TaTiCrC (P-3m1)

This crystal was derived from TaVCrC (P-3m1; itself made from TiVAlC by substitution) by replacing V by Ti.

How was it computed?
LDA: plane-wave DFT (Quantum ESPRESSO), gave the structure
PET-OMat-S: machine-learned potential, relaxed for itself
r2SCAN: meta-GGA DFT (VASP), at the LDA geometry

Computing times, on virtual CPUs of a shared server
Method | k-points | One run
LDA (Quantum ESPRESSO) | 14×14×3 | 2.8 min on 8 CPUs
r2SCAN (VASP) | 14×14×3 | not given
PET-OMat-S | n/a | under 1 s on 1 CPU
One run is the wall time to compute the 8-atom cell from scratch, at fixed geometry with those k-points, plus any analysis of its bands, orbitals and charges, which differs between methods.

The density of states is a broadened average over interpolated bands, and can be 20% or more from the value at the Fermi level itself. The properties listed below are for a state with no moment on Cr. The formation energy's elemental references include diamond-cubic C.

Where are the atoms?
The crystal is trigonal (P-3m1). Its primitive cell in fractional coordinates:
a, b, c = 2.987, 2.987, 12.817 Å; α, β, γ = 90°, 90°, 120°
C 0 0 0.5
C 0 0 0
Ti 0.3333 0.6667 0.9055
Ti 0.6667 0.3333 0.0945
Cr 0.6667 0.3333 0.7549
Cr 0.3333 0.6667 0.2451
Ta 0.6667 0.3333 0.3975
Ta 0.3333 0.6667 0.6025

What does the calculation predict?
Property | Method and value
Formation energy (eV/atom) | LDA gives −0.162, PET-OMat-S gives −0.203
Volume per atom (Å³) | LDA gives 12.38, PET-OMat-S gives 13.50
Bulk modulus (GPa) | PET-OMat-S gives 200
Density of states at E_F (states/eV per atom) | LDA gives 0.93, r2SCAN gives 0.82

It has no band gap in LDA.

What is known of its stability?
At 0 K, PET-OMat-S finds no imaginary vibration in a supercell of 32 atoms.